Relaxed structures: Bi3O4Br

In Bi3O4Br, every Br atom was replaced by Cl or I. Each began in the structure of Bi3O4Br, and the atoms and the lattice relaxed within its symmetry.

Bi3O4Br (P4/mmm), relaxed in r2SCAN (our DFT code):
{"group": "P4/mmm", "cell": {"a": 3.944, "c": 9.361}, "sites": [["Bi", "1a", 0, 0, 0], ["Bi", "2h", 0.5, 0.5, 0.2733], ["Br", "1b", 0, 0, 0.5], ["O", "4i", 0, 0.5, 0.1586]]}

Bi3O4Br (P4/mmm), relaxed in BEEF-vdW (VASP):
{"group": "P4/mmm", "cell": {"a": 4.006, "c": 9.53}, "sites": [["Bi", "1a", 0, 0, 0], ["Bi", "2h", 0.5, 0.5, 0.272], ["Br", "1b", 0, 0, 0.5], ["O", "4i", 0, 0.5, 0.1577]]}

Bi3O4Br (P4/mmm), relaxed in r2SCAN+D4 (our DFT code):
{"group": "P4/mmm", "cell": {"a": 3.933, "c": 9.28}, "sites": [["Bi", "1a", 0, 0, 0], ["Bi", "2h", 0.5, 0.5, 0.2753], ["Br", "1b", 0, 0, 0.5], ["O", "4i", 0, 0.5, 0.1596]]}

Bi3O4Cl (P4/mmm), relaxed in LDA (our DFT code):
{"group": "P4/mmm", "cell": {"a": 3.874, "c": 8.84}, "sites": [["Bi", "1a", 0, 0, 0], ["Bi", "2h", 0.5, 0.5, 0.2895], ["Cl", "1b", 0, 0, 0.5], ["O", "4i", 0, 0.5, 0.1668]]}

Bi3O4Cl (P4/mmm), relaxed in BEEF-vdW (VASP):
{"group": "P4/mmm", "cell": {"a": 3.984, "c": 9.273}, "sites": [["Bi", "1a", 0, 0, 0], ["Bi", "2h", 0.5, 0.5, 0.2811], ["Cl", "1b", 0, 0, 0.5], ["O", "4i", 0, 0.5, 0.1627]]}

Bi3O4Cl (P4/mmm), relaxed in r2SCAN+D4 (our DFT code):
{"group": "P4/mmm", "cell": {"a": 3.911, "c": 9.038}, "sites": [["Bi", "1a", 0, 0, 0], ["Bi", "2h", 0.5, 0.5, 0.2844], ["Cl", "1b", 0, 0, 0.5], ["O", "4i", 0, 0.5, 0.1646]]}

Bi3O4I (P4/mmm), relaxed in r2SCAN (our DFT code):
{"group": "P4/mmm", "cell": {"a": 3.979, "c": 9.756}, "sites": [["Bi", "1a", 0, 0, 0], ["Bi", "2h", 0.5, 0.5, 0.2597], ["I", "1b", 0, 0, 0.5], ["O", "4i", 0, 0.5, 0.1512]]}

Bi3O4I (P4/mmm), relaxed in LDA (our DFT code):
{"group": "P4/mmm", "cell": {"a": 3.931, "c": 9.44}, "sites": [["Bi", "1a", 0, 0, 0], ["Bi", "2h", 0.5, 0.5, 0.2665], ["I", "1b", 0, 0, 0.5], ["O", "4i", 0, 0.5, 0.1543]]}

Bi3O4I (P4/mmm), relaxed in BEEF-vdW (VASP):
{"group": "P4/mmm", "cell": {"a": 4.042, "c": 9.903}, "sites": [["Bi", "1a", 0, 0, 0], ["Bi", "2h", 0.5, 0.5, 0.2592], ["I", "1b", 0, 0, 0.5], ["O", "4i", 0, 0.5, 0.1509]]}

Bi3O4I (P4/mmm), relaxed in r2SCAN+D4 (our DFT code):
{"group": "P4/mmm", "cell": {"a": 3.969, "c": 9.677}, "sites": [["Bi", "1a", 0, 0, 0], ["Bi", "2h", 0.5, 0.5, 0.2614], ["I", "1b", 0, 0, 0.5], ["O", "4i", 0, 0.5, 0.152]]}

Bi3O4Cl (P4/mmm), held on the lattice of Bi3O4Br, relaxed in r2SCAN (our DFT code):
{"group": "P4/mmm", "cell": {"a": 3.943, "c": 9.361}, "sites": [["Bi", "1a", 0, 0, 0], ["Bi", "2h", 0.5, 0.5, 0.2759], ["Cl", "1b", 0, 0, 0.5], ["O", "4i", 0, 0.5, 0.1602]]}

Bi3O4Cl (P4/mmm), held on the lattice of Bi3O4Br, relaxed in LDA (our DFT code):
{"group": "P4/mmm", "cell": {"a": 3.897, "c": 9.06}, "sites": [["Bi", "1a", 0, 0, 0], ["Bi", "2h", 0.5, 0.5, 0.2834], ["Cl", "1b", 0, 0, 0.5], ["O", "4i", 0, 0.5, 0.1636]]}

Bi3O4Cl (P4/mmm), held on the lattice of Bi3O4Br, relaxed in BEEF-vdW (VASP):
{"group": "P4/mmm", "cell": {"a": 4.006, "c": 9.53}, "sites": [["Bi", "1a", 0, 0, 0], ["Bi", "2h", 0.5, 0.5, 0.2745], ["Cl", "1b", 0, 0, 0.5], ["O", "4i", 0, 0.5, 0.1593]]}

Bi3O4Cl (P4/mmm), held on the lattice of Bi3O4Br, relaxed in r2SCAN+D4 (our DFT code):
{"group": "P4/mmm", "cell": {"a": 3.933, "c": 9.28}, "sites": [["Bi", "1a", 0, 0, 0], ["Bi", "2h", 0.5, 0.5, 0.278], ["Cl", "1b", 0, 0, 0.5], ["O", "4i", 0, 0.5, 0.1613]]}
